Relaxed structures: H2MnP2O7

In H2MnP2O7, one P atom in 8 was replaced by Si, Ge or As. All runs used one cell of 48 atoms, in which the atoms and the lattice relaxed.

Si substituting for P in H2MnP2O7 (C2/c), 1 in 8, spin-polarized, relaxed in r2SCAN:
48
Lattice="7.0618 0.0224 -0.0779 -0.0243 -7.7996 -0.0024 -1.6986 3.8911 -9.1835" pbc="T T T"
Mn 1.859 -0.036 -9.123
O 3.362 -3.788 -8.406
O 2.306 1.573 -8.355
H 3.094 -2.856 -8.206
O -1.241 -2.186 -8.217
O -0.118 0.107 -8.168
H -0.629 1.58 -7.873
O 2.704 -1.231 -7.781
O -0.856 2.521 -7.58
Si 2.638 2.864 -7.51
P -0.884 -0.971 -7.442
O 1.258 -4.174 -6.941
O 4.867 -0.24 -6.95
P 3.483 -0.959 -6.48
P -0.009 -4.855 -6.315
O 3.563 2.541 -6.195
O -0.06 -1.375 -6.146
H -0.281 -2.329 -5.863
H 3.411 1.62 -5.857
O 3.818 -2.262 -5.814
O -0.757 -3.768 -5.58
O 2.83 0.076 -5.594
O 0.378 1.733 -5.529
Mn 4.376 -3.861 -4.726
Mn 0.937 0.007 -4.623
O 4.898 -5.543 -3.682
O 6.05 -0.057 -3.665
O 2.506 -3.974 -3.607
O 1.448 -1.636 -3.515
H 5.581 -1.514 -3.392
H 2.069 -5.457 -3.313
O 5.358 -2.466 -3.111
O 1.867 -6.397 -2.996
P 5.338 1.045 -2.933
P 1.768 -2.916 -2.84
O 0.432 -3.636 -2.322
O 4.049 0.339 -2.272
P 6.176 -2.882 -1.82
P 2.701 -6.766 -1.705
O 6.188 -6.356 -1.676
O 2.592 -2.611 -1.501
H 5.957 -5.42 -1.362
H 2.465 -1.661 -1.206
O 5.423 -3.97 -1.108
O 6.584 -1.68 -1.052
O 3.038 -5.504 -0.97
O 2.017 -0.056 -0.953
Mn 0.062 0.007 -0.016

Si substituting for P in H2MnP2O7 (C2/c), 1 in 8, spin-polarized, relaxed in PBEsol:
48
Lattice="7.0779 0.0218 -0.0423 -0.0239 -7.728 -0.0059 -1.7492 3.8515 -9.2068" pbc="T T T"
Mn 1.818 -0.047 -9.125
O 3.38 -3.731 -8.373
O 2.291 1.553 -8.339
H 3.086 -2.77 -8.171
O -1.257 -2.203 -8.244
O -0.159 0.115 -8.178
H -0.617 1.5 -7.907
O 2.686 -1.3 -7.768
O -0.861 2.48 -7.622
Si 2.638 2.84 -7.489
P -0.918 -0.983 -7.447
O 1.247 -4.115 -6.925
O 4.834 -0.249 -6.937
P 3.455 -0.987 -6.465
P -0.035 -4.823 -6.349
O 3.547 2.497 -6.154
O -0.104 -1.387 -6.146
H -0.347 -2.379 -5.864
H 3.355 1.55 -5.837
O 3.81 -2.265 -5.745
O -0.801 -3.733 -5.602
O 2.779 0.075 -5.603
O 0.335 1.686 -5.539
Mn 4.366 -3.854 -4.712
Mn 0.905 0.003 -4.645
O 4.906 -5.476 -3.663
O 2.511 -3.948 -3.604
O 1.426 -1.608 -3.572
O 6.058 -0.072 -3.639
H 5.605 -1.453 -3.373
H 2.08 -5.343 -3.327
O 5.363 -2.435 -3.089
O 1.854 -6.321 -3.027
P 5.336 1.035 -2.893
P 1.768 -2.866 -2.843
O 0.431 -3.605 -2.33
O 4.029 0.306 -2.275
P 6.184 -2.847 -1.8
P 2.672 -6.704 -1.729
O 6.167 -6.291 -1.63
O 2.581 -2.524 -1.519
H 5.918 -5.31 -1.329
H 2.406 -1.544 -1.229
O 5.443 -3.954 -1.075
O 3.018 -5.459 -0.965
O 6.585 -1.64 -1.016
O 1.969 -0.079 -0.979
Mn 0.018 -7.723 -0.01

Ge substituting for P in H2MnP2O7 (C2/c), 1 in 8, spin-polarized, relaxed in r2SCAN:
48
Lattice="7.0888 0.0414 -0.0758 -0.0448 -7.8112 -0.0298 -1.6979 3.859 -9.2282" pbc="T T T"
Mn 1.835 -0.101 -9.203
O 3.434 -3.751 -8.556
O 2.267 1.526 -8.514
H 3.144 -2.833 -8.316
O -1.224 -2.234 -8.273
O -0.14 0.079 -8.204
O 2.686 -1.265 -7.854
H -0.624 1.573 -7.879
O -0.85 2.517 -7.6
P -0.906 -1.009 -7.495
Ge 2.67 2.855 -7.543
O 1.196 -4.096 -6.95
O 4.848 -0.277 -7.027
P 3.465 -0.993 -6.551
P -0.043 -4.85 -6.35
O -0.107 -1.391 -6.174
O 3.653 2.506 -6.131
H -0.33 -2.339 -5.884
O 3.794 -2.297 -5.884
H 3.456 1.582 -5.826
O 2.808 0.045 -5.672
O -0.821 -3.794 -5.599
O 0.407 1.744 -5.562
Mn 4.371 -3.851 -4.722
Mn 0.927 -0.008 -4.665
O 4.903 -5.537 -3.686
O 2.483 -3.993 -3.65
O 6.084 -0.037 -3.673
O 1.439 -1.652 -3.546
H 2.074 -5.488 -3.363
H 5.599 -1.498 -3.387
O 1.89 -6.435 -3.054
O 5.362 -2.443 -3.103
P 1.747 -2.937 -2.877
P 5.379 1.059 -2.927
O 0.41 -3.649 -2.357
O 4.097 0.342 -2.26
P 2.709 -6.792 -1.75
P 6.192 -2.877 -1.822
O 6.226 -6.351 -1.71
O 2.579 -2.65 -1.54
H 5.989 -5.417 -1.391
H 2.476 -1.704 -1.235
O 5.442 -3.978 -1.125
O 3.016 -5.525 -1.01
O 6.618 -1.688 -1.042
O 2.046 -0.074 -0.976
Mn 0.108 0.01 -0.039

Ge substituting for P in H2MnP2O7 (C2/c), 1 in 8, spin-polarized, relaxed in PBEsol:
48
Lattice="7.1072 0.0471 -0.0475 -0.0518 -7.7375 -0.038 -1.736 3.8117 -9.2476" pbc="T T T"
Mn 1.797 -0.112 -9.211
O 3.453 -3.699 -8.54
O 2.257 1.505 -8.509
H 3.135 -2.757 -8.3
O -1.233 -2.249 -8.302
O -0.182 0.089 -8.206
O 2.663 -1.316 -7.852
H -0.612 1.485 -7.909
O -0.852 2.469 -7.638
P -0.938 -1.023 -7.498
Ge 2.675 2.827 -7.528
O 4.817 -0.288 -7.017
O 1.18 -4.045 -6.936
P 3.436 -1.017 -6.545
P -0.073 -4.823 -6.386
O -0.15 -1.407 -6.171
O 3.643 2.457 -6.094
H -0.397 -2.392 -5.886
O 3.773 -2.312 -5.841
H 3.405 1.51 -5.809
O 2.765 0.042 -5.679
O -0.868 -3.76 -5.627
O 0.363 1.693 -5.565
Mn 4.363 -3.844 -4.722
Mn 0.897 -0.016 -4.685
O 4.907 -5.467 -3.679
O 6.095 -0.051 -3.652
O 2.502 -3.963 -3.646
O 1.438 -1.615 -3.589
H 2.087 -5.376 -3.379
H 5.631 -1.431 -3.377
O 1.876 -6.357 -3.087
O 5.378 -2.408 -3.093
P 1.76 -2.886 -2.876
P 5.383 1.052 -2.891
O 0.42 -3.618 -2.37
O 4.086 0.314 -2.261
P 2.68 -6.728 -1.776
P 6.211 -2.837 -1.813
O 6.207 -6.276 -1.679
O 2.578 -2.57 -1.546
H 5.953 -5.292 -1.373
H 2.431 -1.592 -1.248
O 5.475 -3.957 -1.104
O 2.994 -5.476 -1.008
O 6.63 -1.642 -1.016
O 2.007 -0.099 -0.999
Mn 0.092 0.013 -0.033

As substituting for P in H2MnP2O7 (C2/c), 1 in 8, spin-polarized, relaxed in r2SCAN:
48
Lattice="7.135 0.0246 -0.0223 -0.0267 -7.9052 -0.0289 -1.7886 3.9116 -9.2528" pbc="T T T"
O 3.456 -3.742 -8.374
O 2.218 1.644 -8.406
O -1.285 -2.233 -8.316
O -0.184 0.082 -8.23
H 2.976 -2.338 -8.022
H -0.615 1.602 -7.916
O 2.726 -1.398 -7.703
O -0.825 2.551 -7.639
As 2.667 2.959 -7.559
P -0.939 -1.017 -7.537
O 4.866 -0.283 -6.992
O 1.228 -4.131 -6.927
P -0.045 -4.927 -6.363
P 3.549 -1.002 -6.408
O -0.135 -1.408 -6.222
O 3.568 2.54 -6.137
H -0.348 -2.348 -5.926
H 3.334 1.594 -5.877
O 2.802 0.086 -5.688
O -0.828 -3.867 -5.64
O 3.926 -2.218 -5.642
O 0.408 1.765 -5.588
Mn 0.881 -0.014 -4.661
Mn 4.42 -3.931 -4.613
O 4.912 -5.701 -3.687
O 1.347 -1.77 -3.685
O 2.472 -4.078 -3.636
O 6.104 -0.089 -3.625
H 2.059 -5.591 -3.367
H 5.639 -1.589 -3.33
O 1.88 -6.548 -3.092
O 5.417 -2.53 -3.037
P 1.724 -2.986 -2.922
P 5.35 0.995 -2.906
O 0.414 -3.705 -2.329
O 4.049 0.251 -2.312
P 2.692 -6.943 -1.789
O 6.164 -6.496 -1.654
P 6.243 -2.954 -1.747
O 2.563 -2.595 -1.633
H 5.952 -5.551 -1.361
H 2.385 -1.647 -1.341
O 5.486 -4.058 -1.063
O 1.965 -0.132 -1.053
O 3.047 -5.728 -1.014
O 6.642 -1.756 -0.963
Mn 3.52 -4.001 -0.053
Mn 0.059 0.01 -0.033

As substituting for P in H2MnP2O7 (C2/c), 1 in 8, spin-polarized, relaxed in PBEsol:
48
Lattice="7.1593 0.0238 -0.0118 -0.0262 -7.8139 -0.0309 -1.8087 3.8643 -9.2765" pbc="T T T"
O 3.47 -3.684 -8.384
O 2.242 1.589 -8.426
O -1.282 -2.227 -8.346
O -0.188 0.101 -8.237
H 3.003 -2.377 -8.051
H -0.603 1.512 -7.946
O 2.726 -1.396 -7.733
O -0.835 2.498 -7.676
As 2.676 2.911 -7.554
P -0.947 -1.014 -7.54
O 4.871 -0.27 -7.005
O 1.219 -4.071 -6.945
P -0.062 -4.88 -6.401
P 3.543 -0.999 -6.436
O -0.156 -1.413 -6.221
O 3.569 2.491 -6.119
H -0.391 -2.391 -5.936
H 3.31 1.51 -5.873
O -0.847 -3.804 -5.671
O 3.913 -2.218 -5.653
O 2.799 0.102 -5.7
O 0.384 1.721 -5.598
Mn 0.876 -0.016 -4.67
Mn 4.43 -3.889 -4.625
O 4.94 -5.614 -3.692
O 1.366 -1.729 -3.694
O 2.486 -4.051 -3.628
O 6.124 -0.109 -3.612
H 2.088 -5.456 -3.377
H 5.68 -1.507 -3.338
O 1.887 -6.452 -3.111
O 5.439 -2.485 -3.054
P 1.736 -2.944 -2.908
P 5.37 0.99 -2.885
O 0.414 -3.673 -2.334
O 4.057 0.237 -2.309
P 2.689 -6.856 -1.806
P 6.255 -2.912 -1.761
O 6.175 -6.403 -1.634
O 2.565 -2.548 -1.615
H 5.941 -5.418 -1.349
H 2.365 -1.562 -1.332
O 5.497 -4.032 -1.069
O 1.96 -0.15 -1.061
O 3.039 -5.644 -1.006
O 6.646 -1.714 -0.954
Mn 3.532 -3.957 -0.048
Mn 0.058 0.012 -0.035
